CaLa2Ti (P-3m1)

CaLa2Ti was built from CaLa2Zr (P-3m1; itself made from LaY by substitution) by replacing Zr by Ti.

How was it computed?
Structure relaxed by PBE in the program VASP. Relaxed separately: the machine-learned potential PET-OMAD-S.

Computing times, on virtual CPUs of a shared server
Method | k-points | One run
PBE (VASP) | 12×12×3 | 2.3 min on 1 CPU
PET-OMAD-S | n/a | under 1 s on 1 CPU
One run is the wall time to compute the 4-atom cell from scratch, at fixed geometry with those k-points, plus any analysis of its bands, orbitals and charges, which differs between methods.

A machine-learned potential finds that this structure, once disturbed, distorts and gains at least 127 meV per atom. The density of states is a broadened average over interpolated bands, and can be 20% or more from the value at the Fermi level itself. The Fermi velocity is from interpolated bands, which at times puts it 10 to 20% too low.

Where are the atoms?
{"space_group": "P-3m1 (No. 164)", "abc_angstrom": [3.559, 3.559, 11.856], "angles": [90, 90, 120], "sites": [["Ca", "1b", 0, 0, 0.5], ["Ti", "1a", 0, 0, 0], ["La", "2d", 0.6667, 0.3333, 0.2114]]}

What does the calculation predict?
Property | PBE | PET-OMAD-S
Formation energy (eV/atom) | 0.290 | 0.239
Volume per atom (Å³) | 32.51 | 30.52
Density of states at E_F (states/eV per atom) | 1.51 | n/a
Highest phonon at Γ (cm⁻¹) | n/a | 183
Mean Fermi velocity (10⁵ m/s) | 2.3 | n/a

It has no band gap in PBE, and the states at the Fermi level are mainly Ti d and La d.

What is known of its stability?
At 0 K, local-orbital optB88-vdW in the program CP2K finds it unstable, with imaginary vibration at the zone centre (down to 30i cm⁻¹). In PBE it is unstable against its elements.